Relaxed structures: YIr2

In YIr2, every Ir atom was replaced by Rh or Pt. Each began in the structure of YIr2, and the atoms and the lattice relaxed within its symmetry.

YIr2 (Fd-3m), relaxed in LDA (GPAW):
{"group": "Fd-3m", "origin": 2, "cell": {"a": 7.433}, "sites": [["Ir", "16c", 0, 0, 0], ["Y", "8b", 0.125, 0.125, 0.625]]}

YPt2 (Fd-3m), relaxed in LDA (GPAW):
{"group": "Fd-3m", "origin": 2, "cell": {"a": 7.531}, "sites": [["Pt", "16c", 0, 0, 0], ["Y", "8b", 0.125, 0.125, 0.625]]}

YPt2 (Fd-3m), held on the lattice of YIr2, relaxed in PBEsol (our DFT code):
{"group": "Fd-3m", "origin": 2, "cell": {"a": 7.493}, "sites": [["Pt", "16c", 0, 0, 0], ["Y", "8b", 0.125, 0.125, 0.625]]}

YPt2 (Fd-3m), held on the lattice of YIr2, relaxed in LDA (GPAW):
{"group": "Fd-3m", "origin": 2, "cell": {"a": 7.433}, "sites": [["Pt", "16c", 0, 0, 0], ["Y", "8b", 0.125, 0.125, 0.625]]}

YPt2 (Fd-3m), held on the lattice of YIr2, relaxed in r2SCAN (our DFT code):
{"group": "Fd-3m", "origin": 2, "cell": {"a": 7.539}, "sites": [["Pt", "16c", 0, 0, 0], ["Y", "8b", 0.125, 0.125, 0.625]]}
